Relaxed structures: MgZn3O4

In MgZn3O4 at 2 GPa, every Zn atom was replaced by Sn or Hg. Each began in the structure of MgZn3O4, and the atoms and the lattice relaxed at 2 GPa within its symmetry.

MgSn3O4 (Pm), at 2 GPa, relaxed in PBE (VASP):
{"group": "Pm", "cell": {"a": 5.674, "b": 3.343, "c": 7.854, "beta": 93.37}, "sites": [["Mg", "1b", 0.4834, 0.5, 0.8567], ["O", "1a", 0.1979, 0, 0.2975], ["O", "1a", 0.6342, 0, 0.7952], ["O", "1b", 0.1225, 0.5, 0.8354], ["O", "1b", 0.4553, 0.5, 0.1105], ["Sn", "1a", 0.5654, 0, 0.2762], ["Sn", "1a", 0.959, 0, 0.683], ["Sn", "1b", 0.0611, 0.5, 0.1455]]}

MgHg3O4 (Pm), at 2 GPa, relaxed in PBE (VASP):
{"group": "Pm", "cell": {"a": 5.905, "b": 3.518, "c": 6.307, "beta": 90.24}, "sites": [["Hg", "1a", 0.5059, 0, 0.6568], ["Hg", "1a", 0.9795, 0, 0.3219], ["Hg", "1b", 0.997, 0.5, 0.8507], ["Mg", "1b", 0.5003, 0.5, 0.1692], ["O", "1a", 0.1195, 0, 0.6557], ["O", "1a", 0.5967, 0, 0.3021], ["O", "1b", 0.1678, 0.5, 0.1721], ["O", "1b", 0.6121, 0.5, 0.8714]]}
